Computed properties of Cu2Si (P4/nmm)

Cu2Si was modelled from Ni2Si (P4/nmm) by replacing Ni by Cu.

r2SCAN: meta-GGA DFT, gave the structure
PBEsol: plane-wave DFT, relaxed for itself

Computing times, on virtual CPUs of a shared Intel Xeon server
Method | k-points | One run
r2SCAN | 10×10×6 | 64 s on 1 CPU
PBEsol | 10×10×6 | 45 s on 1 CPU
r2SCAN+SOC | 10×10×6 | 3.7 min on 1 CPU
HSE06 | 8×8×5 | 65 s on 4 CPUs
One run is the wall time to compute the 6-atom cell from scratch, at fixed geometry with those k-points, plus any analysis of its bands, orbitals and charges, which differs between methods.

The plasma energy is the unscreened one, from the bands' slopes on the Fermi surface, which was sampled on a fine grid of its own, and not on the k-mesh. It is not the plasmon's energy, which is shifted by transitions between bands. Among metals that have been measured, Drude fits to optical data mostly come within 10% of such values for simple and noble metals. They are up to about 40% lower for transition metals and their compounds, and lower still for strongly correlated ones. The mean over directions is a root mean square. The product ρλ of resistivity and mean free path follows from the Fermi surface alone, which was sampled on a fine grid of its own, and not on the k-mesh. It assumes one mean free path λ for all electrons, and gives neither ρ nor λ by itself. The smaller it is, the less resistivity a thin film's or wire's surfaces add. As a guide to real films it is rough: among metals that have been measured, fits to resistivity against thickness match it for some, and are larger for most, at times tenfold. The mean over directions is a harmonic one.

Formation energy (eV/atom): r2SCAN gives 0.053, PBEsol gives −0.017
Volume per atom (Å³): r2SCAN gives 12.66, PBEsol gives 12.49
Drude plasma energy (mean over directions), in eV: r2SCAN gives 8.68, PBEsol gives 8.54
Resistivity times mean free path, ρλ (mean over directions), in 10⁻¹⁶ Ω m²: r2SCAN gives 6.9, PBEsol gives 6.9

It has no band gap in r2SCAN, and the states at the Fermi level are mainly Si p and Cu d. It has none in HSE06 either.

At 0 K, PBEsol finds an imaginary vibration in a supercell of 192 atoms, which may only come from too few k-points. In r2SCAN it is unstable against its elements.

The crystal is tetragonal, P4/nmm (No. 129, origin choice 1), with a = 3.612 Å, c = 5.821 Å. Its sites are Si 2c (0, 1/2, 0.290); Cu 2a (0, 0, 0), 2c (1/2, 0, 0.311).